TaRhCu2 (P4/mmm)

TaRhCu2 was derived from TaRhCo2 (P4/mmm; itself made from TaCo3 by substitution) by replacing Co by Cu.

The geometry is from PBEsol (VASP, 500 eV cutoff) under symmetry constraints. Values from the machine-learned potential SevenNet-0 follow a separate relaxation.

Computing times, on virtual CPUs of a shared server
Method | k-points | One run
PBEsol (VASP) | 10×10×10 | 69 s on 1 CPU
r2SCAN (VASP) | 10×10×10 | 4.8 min on 1 CPU
SevenNet-0 | n/a | under 1 s on 1 CPU
One run is the wall time to compute the 4-atom cell from scratch, at fixed geometry with those k-points, plus any analysis of its bands, orbitals and charges, which differs between methods.

A machine-learned potential finds that this structure, once disturbed, distorts and gains at least 21 meV per atom. The plasma energy is the unscreened one, from the bands' slopes on the Fermi surface, which was sampled on a fine grid of its own, and not on the k-mesh. It is not the plasmon's energy, which is shifted by transitions between bands. Among metals that have been measured, Drude fits to optical data mostly come within 10% of such values for simple and noble metals. They are up to about 40% lower for transition metals and their compounds, and lower still for strongly correlated ones. The mean over directions is a root mean square. Spin-orbit coupling can matter with Ta: in tests on metals with 5d elements, it lowered the plasma energy by 5% typically and 17% at most. The product ρλ of resistivity and mean free path follows from the Fermi surface alone, which was sampled on a fine grid of its own, and not on the k-mesh. It assumes one mean free path λ for all electrons, and gives neither ρ nor λ by itself. The smaller it is, the less resistivity a thin film's or wire's surfaces add. As a guide to real films it is rough: among metals that have been measured, fits to resistivity against thickness match it for some, and are larger for most, at times tenfold. The mean over directions is a harmonic one, and can be far from the value in any one direction: here the values in the basal plane and along c differ by a factor of up to 1.9. Spin-orbit coupling can matter with Ta: in tests on W and Pt, it raised ρλ by 10 to 25%.

data_TaRhCu2
_symmetry_space_group_name_H-M 'P4/mmm'
_symmetry_Int_Tables_number 123
_cell_length_a 3.702
_cell_length_b 3.702
_cell_length_c 3.958
_cell_angle_alpha 90
_cell_angle_beta 90
_cell_angle_gamma 90
loop_
_atom_site_label
_atom_site_fract_x
_atom_site_fract_y
_atom_site_fract_z
Cu1 0 0.5 0.5
Rh1 0.5 0.5 0
Ta1 0 0 0

At 0 K, PBEsol finds no imaginary vibration at the zone centre, though SevenNet-0 finds almost no stiffness against one strain.

Property | Method and value
Formation energy (eV/atom) | PBEsol gives −0.014, SevenNet-0 gives −0.083
Volume per atom (Å³) | PBEsol gives 13.56, SevenNet-0 gives 14.03
Drude plasma energy (mean over directions), in eV | PBEsol gives 4.71
Resistivity times mean free path, ρλ (mean over directions), in 10⁻¹⁶ Ω m² | PBEsol gives 8.10

It has no band gap in PBEsol, and the states at the Fermi level are mainly Ta d, Cu d and Rh d.